Tetragonal Na4PtO4 from first principles

Na4PtO4 was derived from Na4IrO4 (I4/m) by replacing Ir by Pt.

How was it computed?
We optimised the atoms and lattice with plane-wave PBE in VASP, keeping the symmetry. For comparison we relaxed it with the machine-learned potential SevenNet-0.

Computing times, on virtual CPUs of a shared server
Method | k-points | One run
PBE (VASP) | 8×8×8 | 78 s on 8 CPUs
LAK (VASP) | 8×8×8 | 7.4 min on 4 CPUs
SevenNet-0 | n/a | under 1 s on 1 CPU
One run is the wall time to compute the 9-atom cell from scratch, at fixed geometry with those k-points, plus any analysis of its bands, orbitals and charges, which differs between methods.

The density of states is a broadened average over interpolated bands, and can be 20% or more from the value at the Fermi level itself.

What does the calculation predict?
Property | PBE | SevenNet-0
Formation energy (eV/atom) | −1.182 | −1.193
Volume per atom (Å³) | 13.82 | 14.39
Bulk modulus (GPa) | n/a | 24
Density of states at E_F (states/eV per atom) | 1.06 | n/a
Shear modulus (GPa) | n/a | 10
Highest phonon at Γ (cm⁻¹) | n/a | 566

It has no band gap in PBE, and the states at the Fermi level are mainly O p and Pt d. Local-orbital PBE in the program SIESTA disagrees on the bulk modulus, giving 44 GPa.

What is known of its stability?
At 0 K, local-orbital PBE in the program SIESTA finds no imaginary vibration at the zone centre.

Where are the atoms?
The crystal is tetragonal, I4/m (No. 87), with a = 7.261 Å, c = 4.718 Å. Its sites are O 8h (0.085, 0.256, 0); Na 8h (0.405, 0.196, 0); Pt 2a (0, 0, 0).